Relaxed structures: CuAlTe2

In CuAlTe2, a fraction x of the Cu atoms was replaced by Ag. Every composition used one cell of 8 atoms with 2 of these sites, and the atoms and the lattice relaxed.

CuAlTe2 (I-42d), relaxed in LDA (VASP):
{"group": "I-42d", "cell": {"a": 5.953, "c": 11.867}, "sites": [["Al", "4b", 0, 0, 0.5], ["Cu", "4a", 0, 0, 0], ["Te", "8d", 0.236, 0.75, 0.125]]}

CuAlTe2 (I-42d), relaxed in BEEF-vdW (VASP):
{"group": "I-42d", "cell": {"a": 6.143, "c": 12.164}, "sites": [["Al", "4b", 0, 0, 0.5], ["Cu", "4a", 0, 0, 0], ["Te", "8d", 0.2447, 0.75, 0.125]]}

CuAlTe2 (I-42d), relaxed in r2SCAN+D3(BJ) (GPAW):
{"group": "I-42d", "cell": {"a": 6.005, "c": 11.936}, "sites": [["Al", "4b", 0, 0, 0.5], ["Cu", "4a", 0, 0, 0], ["Te", "8d", 0.2413, 0.75, 0.125]]}

CuAlTe2 (I-42d), relaxed in PBE0 (VASP):
{"group": "I-42d", "cell": {"a": 6.07, "c": 12.009}, "sites": [["Al", "4b", 0, 0, 0.5], ["Cu", "4a", 0, 0, 0], ["Te", "8d", 0.2463, 0.75, 0.125]]}

CuAlTe2 (I-42d), relaxed in vdW-DF-cx (SIESTA):
{"group": "I-42d", "cell": {"a": 6.071, "c": 12.109}, "sites": [["Al", "4b", 0, 0, 0.5], ["Cu", "4a", 0, 0, 0], ["Te", "8d", 0.2412, 0.75, 0.125]]}

CuAgAl2Te4 (I-4), relaxed in HSE06 (VASP):
{"group": "I-4", "cell": {"a": 6.208, "c": 12.095}, "sites": [["Ag", "2c", 0, 0.5, 0.25], ["Al", "2b", 0, 0, 0.5], ["Al", "2d", 0, 0.5, 0.75], ["Cu", "2a", 0, 0, 0], ["Te", "8g", 0.2386, 0.2597, 0.8802]]}

CuAgAl2Te4 (I-4), relaxed in LDA (VASP):
{"group": "I-4", "cell": {"a": 6.072, "c": 12.009}, "sites": [["Ag", "2c", 0, 0.5, 0.25], ["Al", "2b", 0, 0, 0.5], ["Al", "2d", 0, 0.5, 0.75], ["Cu", "2a", 0, 0, 0], ["Te", "8g", 0.2377, 0.2494, 0.8804]]}

CuAgAl2Te4 (I-4), relaxed in BEEF-vdW (VASP):
{"group": "I-4", "cell": {"a": 6.297, "c": 12.258}, "sites": [["Ag", "2c", 0, 0.5, 0.25], ["Al", "2b", 0, 0, 0.5], ["Al", "2d", 0, 0.5, 0.75], ["Cu", "2a", 0, 0, 0], ["Te", "8g", 0.2377, 0.2593, 0.8806]]}

CuAgAl2Te4 (I-4), relaxed in r2SCAN+D3(BJ) (GPAW):
{"group": "I-4", "cell": {"a": 6.147, "c": 12.047}, "sites": [["Ag", "2c", 0, 0.5, 0.25], ["Al", "2b", 0, 0, 0.5], ["Al", "2d", 0, 0.5, 0.75], ["Cu", "2a", 0, 0, 0], ["Te", "8g", 0.2374, 0.2557, 0.8806]]}

CuAgAl2Te4 (I-4), relaxed in PBE0 (VASP):
{"group": "I-4", "cell": {"a": 6.208, "c": 12.088}, "sites": [["Ag", "2c", 0, 0.5, 0.25], ["Al", "2b", 0, 0, 0.5], ["Al", "2d", 0, 0.5, 0.75], ["Cu", "2a", 0, 0, 0], ["Te", "8g", 0.2386, 0.2597, 0.8803]]}

CuAgAl2Te4 (I-4), relaxed in vdW-DF-cx (SIESTA):
{"group": "I-4", "cell": {"a": 6.214, "c": 12.183}, "sites": [["Ag", "2c", 0, 0.5, 0.25], ["Al", "2b", 0, 0, 0.5], ["Al", "2d", 0, 0.5, 0.75], ["Cu", "2a", 0, 0, 0], ["Te", "8g", 0.2382, 0.2546, 0.8803]]}

AgAlTe2 (I-42d), relaxed in BEEF-vdW (VASP):
{"group": "I-42d", "cell": {"a": 6.489, "c": 12.223}, "sites": [["Ag", "4a", 0, 0, 0], ["Al", "4b", 0, 0, 0.5], ["Te", "8d", 0.2254, 0.75, 0.625]]}

AgAlTe2 (I-42d), relaxed in r2SCAN+D3(BJ) (GPAW):
{"group": "I-42d", "cell": {"a": 6.329, "c": 12.022}, "sites": [["Ag", "4a", 0, 0, 0], ["Al", "4b", 0, 0, 0.5], ["Te", "8d", 0.2292, 0.75, 0.625]]}

AgAlTe2 (I-42d), relaxed in PBE0 (VASP):
{"group": "I-42d", "cell": {"a": 6.377, "c": 12.086}, "sites": [["Ag", "4a", 0, 0, 0], ["Al", "4b", 0, 0, 0.5], ["Te", "8d", 0.2264, 0.75, 0.625]]}
